Crystal record: Ti2RhAl3 (Pmm2)

Ti2RhAl3 was built from Ti2CoAl3 (Pmm2; itself made from TiAl2 by substitution) by replacing Co by Rh.

How was it computed?
We optimised the atoms and lattice with plane-wave PBEsol, keeping the symmetry. For comparison we relaxed it with the machine-learned potential MACE-MPA-0.

Computing times, on virtual CPUs of a shared Intel Xeon (Granite Rapids) server
Method | k-points | One run
PBEsol | 8×8×3 | 53 s on 2 CPUs
r2SCAN | 8×8×3 | 1.8 min on 1 CPU
MACE-MPA-0 | n/a | under 1 s on 1 CPU
One run is the wall time to compute the 12-atom cell from scratch, at fixed geometry with those k-points, plus any analysis of its bands, orbitals and charges, which differs between methods.

The density of states is a broadened average over interpolated bands, and can be 20% or more from the value at the Fermi level itself.

What does the calculation predict?
Property | PBEsol | MACE-MPA-0
Formation energy (eV/atom) | −0.549 | −0.556
Volume per atom (Å³) | 15.01 | 15.39
Bulk modulus (GPa) | n/a | 138
Density of states within 0.4 eV of E_F (states/eV per atom) | 0.76 | n/a

It has no band gap in PBEsol, and the states at the Fermi level are mainly Ti d.

What is known of its stability?
At 0 K, MACE-MPA-0 finds no imaginary vibration in a supercell of 48 atoms.

Where are the atoms?
The crystal is orthorhombic (Pmm2). Its primitive cell in POSCAR format:
Ti2RhAl3
1.0
3.8016 0 0
0 3.9556 0
0 0 11.9772
Al Ti Rh
6 4 2
Direct
0.5 0 0.992
0 0.5 0.9922
0.5 0.5 0.1739
0.5 0.5 0.502
0 0.5 0.6684
0 0.5 0.3398
0.5 0 0.3406
0.5 0 0.6621
0 0 0.8337
0 0 0.1587
0.5 0.5 0.8333
0 0 0.5032